Crystal record: Ti2NiLi5 (I4/mmm)

Ti2NiLi5 was derived from Ti2NiZn5 (I4/mmm) by replacing Zn by Li.

How was it computed?
The geometry is from r2SCAN (our DFT code, 500 eV cutoff) under symmetry constraints. Values from the hybrid HSE06 (our DFT code), PBEsol (our DFT code) and the machine-learned potential MACE-MPA-0 follow a separate relaxation.

Computing times, on virtual CPUs of a shared AMD EPYC server
Method | k-points | One run
r2SCAN (our DFT code) | 10×10×10 | 41 s on 1 CPU
r2SCAN (VASP) | 10×10×10 | not given
PBEsol (our DFT code) | 10×10×10 | 44 s on 1 CPU
r2SCAN-L (VASP) | 10×10×10 | not given
r2SCAN+rVV10 (our DFT code) | 10×10×10 | 34 s on 1 CPU
HISS (our DFT code) | 8×8×8 | 39 s on 6 CPUs
HSE06 (our DFT code) | 8×8×8 | 37 s on 6 CPUs
MACE-MPA-0 | n/a | under 1 s on 1 CPU
One run is the wall time to compute the 8-atom cell from scratch, at fixed geometry with those k-points, plus any analysis of its bands, orbitals and charges, which differs between methods.

The cell's proportions changed by 25% as it relaxed. A machine-learned potential finds that this structure, once disturbed, distorts and gains at least 56 meV per atom. The properties listed below are for a state with no moment on Ni. HSE06 tends to make a metal's bands too wide and its moments too large, so a GGA is often nearer to measurement. The density of states is a broadened average over interpolated bands, and can be 20% or more from the value at the Fermi level itself.

What does the calculation predict?
Property | r2SCAN | HSE06 | PBEsol | MACE-MPA-0
Formation energy (eV/atom) | 0.309 | 0.316 | 0.270 | 0.208
Volume per atom (Å³) | 15.19 | 15.26 | 14.76 | 15.61
Density of states at E_F (states/eV per atom) | 0.74 | 0.55 | 0.73 | n/a
Highest phonon at Γ (cm⁻¹) | n/a | 443 | 453 | 395

It has no band gap in r2SCAN, and the states at the Fermi level are mainly Ti d. It has none in HISS or HSE06 either.

What is known of its stability?
At 0 K, PBEsol finds it unstable against strain, though HSE06 finds no imaginary vibration at the zone centre. In r2SCAN it is unstable against its elements.

Where are the atoms?
The crystal is tetragonal (I4/mmm). Its primitive cell in POSCAR format:
Ti2NiLi5
1.0
-2.6092 0 -2.6092
2.6092 0 -2.6092
-2.6092 -8.9243 0
Ti Ni Li
2 1 5
Direct
0.2479 0.7521 0.5043
0.7521 0.2479 0.4957
0 0 0
0.5 0.5 0
0.6097 0.8903 0.7805
0.3903 0.1097 0.2195
0.1097 0.3903 0.7805
0.8903 0.6097 0.2195